Crystal record: Na2MnNiO4 (I-4m2)

The starting structure is that of Li2CoMnO4 (I-4m2), with Li replaced by Na and Co replaced by Ni.

How was it computed?
Structure relaxed by PBEsol in the program VASP. Relaxed separately: the machine-learned potential PET-OMat-S.

Computing times, on virtual CPUs of a shared server
Method | k-points | One run
PBEsol (VASP) | 12×12×12 | 3.9 min on 16 CPUs
PET-OMat-S | n/a | under 1 s on 1 CPU
One run is the wall time to compute the 8-atom cell from scratch, at fixed geometry with those k-points, plus any analysis of its bands, orbitals and charges, which differs between methods.

A machine-learned potential finds that this structure, once disturbed, distorts and gains at least 18 meV per atom. The density of states is a broadened average over interpolated bands, and can be 20% or more from the value at the Fermi level itself. PBEsol often misses the gap of magnetic compounds like this one. The formation energy's elemental references include antiferromagnetic fcc Mn. The spins were started parallel, and another order may lie lower.

Where are the atoms?
The crystal is tetragonal (I-4m2). Its primitive cell in extended XYZ format, in Å:
8
Lattice="-2.1434 -4.2607 -2.1434 2.1434 -4.2607 2.1434 -2.1434 4.2607 2.1434" pbc="T T T"
O -2.143 -0.261 0
O 0 -1.85 0
O -2.143 -3.999 0
O 0 -6.672 0
Na 0 -2.13 2.143
Na 0 -4.261 0
Mn 0 0 0
Ni -2.143 -2.13 0

What does the calculation predict?
Property | PBEsol | PET-OMat-S
Formation energy (eV/atom) | −1.364 | n/a
Spin moment per atom (μB) | 0.41 | n/a
Volume per atom (Å³) | 9.79 | 10.60
Bulk modulus (GPa) | n/a | 98
Density of states at E_F (states/eV per atom) | 0.27 | n/a

It has no band gap in PBEsol, and the states at the Fermi level are mainly Ni d and O p.

What is known of its stability?
At 0 K, PET-OMat-S finds it unstable, with imaginary vibration in a supercell of 64 atoms (down to 108i cm⁻¹).